Relaxed structures: AgNiAsBr

In AgNiAsBr at 4.5 GPa, every As atom was replaced by P, Sb or Bi. Each began in the structure of AgNiAsBr, and the atoms and the lattice relaxed at 4.5 GPa within its symmetry.

AgNiPBr (R3m), at 4.5 GPa, relaxed in PBE (VASP):
{"group": "R3m", "cell": {"a": 3.393, "c": 21.388}, "sites": [["Ag", "3a", 0, 0, 0.8579], ["Br", "3a", 0, 0, 0.7353], ["Ni", "3a", 0, 0, 0.9912], ["P", "3a", 0, 0, 0.2715]]}

AgNiSbBr (R3m), at 4.5 GPa, relaxed in PBE (VASP):
{"group": "R3m", "cell": {"a": 3.544, "c": 22.908}, "sites": [["Ag", "3a", 0, 0, 0.8484], ["Br", "3a", 0, 0, 0.7346], ["Ni", "3a", 0, 0, 0.0027], ["Sb", "3a", 0, 0, 0.2703]]}

AgNiBiBr (R3m), at 4.5 GPa, relaxed in PBE (VASP):
{"group": "R3m", "cell": {"a": 3.59, "c": 23.444}, "sites": [["Ag", "3a", 0, 0, 0.8449], ["Bi", "3a", 0, 0, 0.2705], ["Br", "3a", 0, 0, 0.7337], ["Ni", "3a", 0, 0, 0.0069]]}
